Tetragonal LaCr4C4 from first principles

The starting structure is that of LaRu4B4 (P42/n), with Ru replaced by Cr, and B replaced by C.

Method
VASP relaxed the atoms and the lattice in PBE, with PBE PAW potentials (C, Cr_pv, La), a 520 eV cutoff, Gaussian smearing of 0.1 eV and 4×4×7 k-points along the computed cell's own vectors. The spins are collinear and spin–orbit coupling is left out, so no moment has an orbital part. An atom's moment is the part within a sphere round it, so the atoms' moments needn't add up to the cell's. In a test, such moments on V to Ni lay typically 0.2 to 0.4 μB from measured ordered moments. In a test, a search of spin orders like the one below ended with antiparallel spins for three in four known antiferromagnets, and with parallel ones for seven in eight ferromagnets.

Computing times, on virtual CPUs of a shared server
Method | k-points | Work | Runs | Total CPU time
PBE (VASP) | 4×4×7 | 1 cell of 18 atoms, relaxed | 7 | 2.3 h
A total includes any relaxation, mostly from another method's geometry, and further runs for band edges, spin states, other properties or references, whose cells and meshes can differ.

A machine-learned potential finds that the relaxed structure, once disturbed, distorts and gains about 24 meV per atom or more. The PBE formation energy is against the pure elements, each relaxed by the same method, and has no fitted corrections. In a test on known compounds, such values lay typically 0.05 eV per atom from measured enthalpies, and over 0.18 in one case of ten. It doesn't show whether the crystal is stable against other compounds.

Structure
The crystal is tetragonal (P42/n). Its 18-atom cell in extended XYZ format, in Å:
18
Lattice="7.161 0 0 0 7.161 0 0 0 3.7737" pbc="T T T"
C 5.656 4.828 2.377
C 5.913 2.076 0.49
C 5.085 5.913 3.284
C 4.828 1.505 1.397
C 2.333 5.656 1.397
C 2.076 1.248 3.284
C 1.248 5.085 0.49
C 1.505 2.333 2.377
Cr 0.745 2.521 0.509
Cr 6.102 2.836 2.396
Cr 4.64 0.745 3.265
Cr 2.836 1.059 1.378
Cr 4.325 6.102 1.378
Cr 2.521 6.416 3.265
Cr 6.416 4.64 0.509
Cr 1.059 4.325 2.396
La 3.581 3.581 0
La 0 0 1.887

Spin moments in μB, in the same order of atoms:
PBE: 0.00 0.00 0.00 0.00 0.00 0.00 0.00 0.00 0.79 −0.79 0.79 −0.79 −0.79 0.79 0.79 −0.79 −0.06 0.06

Results
Net spin moment of the 18-atom cell: PBE gives 0.00 μB
Formation energy: PBE gives 0.011 eV/atom
Volume: PBE gives 10.75 Å³ per atom

In PBE the state given has antiparallel spins that cancel, and no gap or one of under 0.1 eV. Its spins started with sizes of 3 μB on Cr. The crystal was first relaxed from a start with parallel spins, and two other patterns of signs were then tried at that geometry. The lower lay 10 meV per atom of Cr below the first state, so it was relaxed in its turn and is the one given. The first had no atom with a moment of 0.1 μB or more, with a net moment of 0.02 μB for this cell. So small a difference leaves the true order open. The relaxation kept the symmetry of the atoms and their starting spins. Any distortions of under 0.02 Å were then averaged out.